Relaxed structures: Cd5ZnSe5Te

In Cd5ZnSe5Te, every Cd atom was replaced by Sn or Hg. Each began in the structure of Cd5ZnSe5Te, and the atoms and the lattice relaxed within its symmetry.

Cd5ZnSe5Te (Pmm2), relaxed in r2SCAN (VASP):
{"group": "Pmm2", "cell": {"a": 4.321, "b": 4.341, "c": 18.444}, "sites": [["Cd", "1a", 0, 0, 0.3312], ["Cd", "1a", 0, 0, 0.9973], ["Cd", "1d", 0.5, 0.5, 0.1643], ["Cd", "1d", 0.5, 0.5, 0.4988], ["Cd", "1d", 0.5, 0.5, 0.8304], ["Se", "1b", 0, 0.5, 0.2482], ["Se", "1b", 0, 0.5, 0.9143], ["Se", "1c", 0.5, 0, 0.0812], ["Se", "1c", 0.5, 0, 0.4153], ["Se", "1c", 0.5, 0, 0.7468], ["Te", "1b", 0, 0.5, 0.5956], ["Zn", "1a", 0, 0, 0.6767]]}

Cd5ZnSe5Te (Pmm2), relaxed in PBEsol (VASP):
{"group": "Pmm2", "cell": {"a": 4.288, "b": 4.307, "c": 18.298}, "sites": [["Cd", "1a", 0, 0, 0.3314], ["Cd", "1a", 0, 0, 0.9974], ["Cd", "1d", 0.5, 0.5, 0.1644], ["Cd", "1d", 0.5, 0.5, 0.4987], ["Cd", "1d", 0.5, 0.5, 0.8305], ["Se", "1b", 0, 0.5, 0.2483], ["Se", "1b", 0, 0.5, 0.9143], ["Se", "1c", 0.5, 0, 0.0813], ["Se", "1c", 0.5, 0, 0.4154], ["Se", "1c", 0.5, 0, 0.7467], ["Te", "1b", 0, 0.5, 0.5952], ["Zn", "1a", 0, 0, 0.6765]]}

Cd5ZnSe5Te (Pmm2), relaxed in LDA (SIESTA):
{"group": "Pmm2", "cell": {"a": 4.258, "b": 4.275, "c": 18.11}, "sites": [["Cd", "1a", 0, 0, 0.3309], ["Cd", "1a", 0, 0, 0.9977], ["Cd", "1d", 0.5, 0.5, 0.1643], ["Cd", "1d", 0.5, 0.5, 0.4978], ["Cd", "1d", 0.5, 0.5, 0.8313], ["Se", "1b", 0, 0.5, 0.248], ["Se", "1b", 0, 0.5, 0.9148], ["Se", "1c", 0.5, 0, 0.0814], ["Se", "1c", 0.5, 0, 0.4146], ["Se", "1c", 0.5, 0, 0.7478], ["Te", "1b", 0, 0.5, 0.5944], ["Zn", "1a", 0, 0, 0.677]]}

Sn5ZnSe5Te (Pmm2), unstable to distortion according to a learned potential, relaxed in PBEsol (VASP):
{"group": "Pmm2", "cell": {"a": 4.176, "b": 5.891, "c": 12.781}, "sites": [["Se", "1b", 0, 0.5, 0.2831], ["Se", "1b", 0, 0.5, 0.9565], ["Se", "1c", 0.5, 0, 0.1171], ["Se", "1c", 0.5, 0, 0.4608], ["Se", "1c", 0.5, 0, 0.7669], ["Sn", "1a", 0, 0, 0.307], ["Sn", "1a", 0, 0, 0.9661], ["Sn", "1d", 0.5, 0.5, 0.1239], ["Sn", "1d", 0.5, 0.5, 0.4485], ["Sn", "1d", 0.5, 0.5, 0.796], ["Te", "1b", 0, 0.5, 0.6192], ["Zn", "1a", 0, 0, 0.6549]]}

Sn5ZnSe5Te (Pmm2), unstable to distortion according to a learned potential, relaxed in LDA (SIESTA):
{"group": "Pmm2", "cell": {"a": 4.174, "b": 5.891, "c": 12.581}, "sites": [["Se", "1b", 0, 0.5, 0.2866], ["Se", "1b", 0, 0.5, 0.9603], ["Se", "1c", 0.5, 0, 0.1216], ["Se", "1c", 0.5, 0, 0.4746], ["Se", "1c", 0.5, 0, 0.7658], ["Sn", "1a", 0, 0, 0.3038], ["Sn", "1a", 0, 0, 0.9573], ["Sn", "1d", 0.5, 0.5, 0.1248], ["Sn", "1d", 0.5, 0.5, 0.4519], ["Sn", "1d", 0.5, 0.5, 0.7967], ["Te", "1b", 0, 0.5, 0.6229], ["Zn", "1a", 0, 0, 0.6336]]}

Hg5ZnSe5Te (Pmm2), relaxed in PBEsol (VASP):
{"group": "Pmm2", "cell": {"a": 4.317, "b": 4.337, "c": 18.437}, "sites": [["Hg", "1a", 0, 0, 0.3321], ["Hg", "1a", 0, 0, 0.9968], ["Hg", "1d", 0.5, 0.5, 0.1645], ["Hg", "1d", 0.5, 0.5, 0.5005], ["Hg", "1d", 0.5, 0.5, 0.8292], ["Se", "1b", 0, 0.5, 0.2488], ["Se", "1b", 0, 0.5, 0.9133], ["Se", "1c", 0.5, 0, 0.0811], ["Se", "1c", 0.5, 0, 0.4166], ["Se", "1c", 0.5, 0, 0.7448], ["Te", "1b", 0, 0.5, 0.5962], ["Zn", "1a", 0, 0, 0.6762]]}

Hg5ZnSe5Te (Pmm2), relaxed in LDA (SIESTA):
{"group": "Pmm2", "cell": {"a": 4.288, "b": 4.309, "c": 18.306}, "sites": [["Hg", "1a", 0, 0, 0.3317], ["Hg", "1a", 0, 0, 0.9969], ["Hg", "1d", 0.5, 0.5, 0.1643], ["Hg", "1d", 0.5, 0.5, 0.4999], ["Hg", "1d", 0.5, 0.5, 0.8292], ["Se", "1b", 0, 0.5, 0.2485], ["Se", "1b", 0, 0.5, 0.9135], ["Se", "1c", 0.5, 0, 0.081], ["Se", "1c", 0.5, 0, 0.4162], ["Se", "1c", 0.5, 0, 0.7459], ["Te", "1b", 0, 0.5, 0.5958], ["Zn", "1a", 0, 0, 0.6771]]}

Hg5ZnSe5Te (Pmm2), held on the lattice of Cd5ZnSe5Te, relaxed in r2SCAN (VASP):
{"group": "Pmm2", "cell": {"a": 4.322, "b": 4.343, "c": 18.432}, "sites": [["Hg", "1a", 0, 0, 0.3321], ["Hg", "1a", 0, 0, 0.9967], ["Hg", "1d", 0.5, 0.5, 0.1644], ["Hg", "1d", 0.5, 0.5, 0.5007], ["Hg", "1d", 0.5, 0.5, 0.829], ["Se", "1b", 0, 0.5, 0.2487], ["Se", "1b", 0, 0.5, 0.9131], ["Se", "1c", 0.5, 0, 0.0809], ["Se", "1c", 0.5, 0, 0.4166], ["Se", "1c", 0.5, 0, 0.7446], ["Te", "1b", 0, 0.5, 0.5967], ["Zn", "1a", 0, 0, 0.6766]]}

Hg5ZnSe5Te (Pmm2), held on the lattice of Cd5ZnSe5Te, relaxed in PBEsol (VASP):
{"group": "Pmm2", "cell": {"a": 4.29, "b": 4.309, "c": 18.28}, "sites": [["Hg", "1a", 0, 0, 0.3322], ["Hg", "1a", 0, 0, 0.9968], ["Hg", "1d", 0.5, 0.5, 0.1645], ["Hg", "1d", 0.5, 0.5, 0.5005], ["Hg", "1d", 0.5, 0.5, 0.829], ["Se", "1b", 0, 0.5, 0.2488], ["Se", "1b", 0, 0.5, 0.9133], ["Se", "1c", 0.5, 0, 0.081], ["Se", "1c", 0.5, 0, 0.4167], ["Se", "1c", 0.5, 0, 0.7447], ["Te", "1b", 0, 0.5, 0.5963], ["Zn", "1a", 0, 0, 0.6764]]}

Hg5ZnSe5Te (Pmm2), held on the lattice of Cd5ZnSe5Te, relaxed in LDA (SIESTA):
{"group": "Pmm2", "cell": {"a": 4.26, "b": 4.277, "c": 18.092}, "sites": [["Hg", "1a", 0, 0, 0.3318], ["Hg", "1a", 0, 0, 0.9968], ["Hg", "1d", 0.5, 0.5, 0.1643], ["Hg", "1d", 0.5, 0.5, 0.5], ["Hg", "1d", 0.5, 0.5, 0.8291], ["Se", "1b", 0, 0.5, 0.2485], ["Se", "1b", 0, 0.5, 0.9134], ["Se", "1c", 0.5, 0, 0.081], ["Se", "1c", 0.5, 0, 0.4161], ["Se", "1c", 0.5, 0, 0.7457], ["Te", "1b", 0, 0.5, 0.596], ["Zn", "1a", 0, 0, 0.6773]]}
